Relaxed structures: GeMgSSe

In GeMgSSe, one Ge atom in 8 was replaced by Cu or Sb. All runs used one cell of 32 atoms, in which the atoms and the lattice relaxed.

GeMgSSe (Pmm2), relaxed in PBE (Quantum ESPRESSO):
{"group": "Pmm2", "cell": {"a": 3.849, "b": 5.515, "c": 3.912}, "sites": [["Ge", "1d", 0.5, 0.5, 0.7093], ["Mg", "1a", 0, 0, 0.2539], ["S", "1b", 0, 0.5, 0.2812], ["Se", "1c", 0.5, 0, 0.7556]]}

Cu substituting for Ge in GeMgSSe (Pmm2), 1 in 8, relaxed in PBE (Quantum ESPRESSO):
{"group": "Fmm2", "cell": {"a": 10.767, "b": 15.406, "c": 15.796}, "sites": [["Cu", "4a", 0, 0, 0.486], ["Ge", "4a", 0, 0, 0.1988], ["Ge", "4a", 0, 0, 0.6985], ["Ge", "4a", 0, 0, 0.9444], ["Ge", "8c", 0, 0.2484, 0.4506], ["Ge", "8c", 0, 0.2496, 0.1977], ["Mg", "16e", 0.2474, 0.1232, 0.3117], ["Mg", "16e", 0.2474, 0.1236, 0.5585], ["S", "8c", 0, 0.1235, 0.8035], ["S", "8c", 0, 0.1256, 0.0521], ["S", "8c", 0, 0.126, 0.3007], ["S", "8c", 0, 0.1307, 0.5553], ["Se", "8b", 0.25, 0.25, 0.184], ["Se", "8b", 0.25, 0.25, 0.4334], ["Se", "8d", 0.2355, 0, 0.4346], ["Se", "8d", 0.25, 0, 0.1837]]}

Sb substituting for Ge in GeMgSSe (Pmm2), 1 in 8, relaxed in PBE (Quantum ESPRESSO):
{"group": "Fmm2", "cell": {"a": 11.099, "b": 15.515, "c": 15.619}, "sites": [["Ge", "4a", 0, 0, 0.3021], ["Ge", "4a", 0, 0, 0.5542], ["Ge", "4a", 0, 0, 0.8022], ["Ge", "8c", 0, 0.2461, 0.8065], ["Ge", "8c", 0, 0.2473, 0.5514], ["Mg", "16e", 0.2472, 0.1259, 0.4375], ["Mg", "16e", 0.2487, 0.1257, 0.6891], ["S", "8c", 0, 0.1229, 0.1933], ["S", "8c", 0, 0.1238, 0.6966], ["S", "8c", 0, 0.1243, 0.4452], ["S", "8c", 0, 0.1329, 0.9403], ["Sb", "4a", 0, 0, 0.0597], ["Se", "8b", 0.25, 0.25, 0.0637], ["Se", "8b", 0.25, 0.25, 0.3133], ["Se", "8d", 0.2441, 0, 0.5637], ["Se", "8d", 0.25, 0, 0.3139]]}
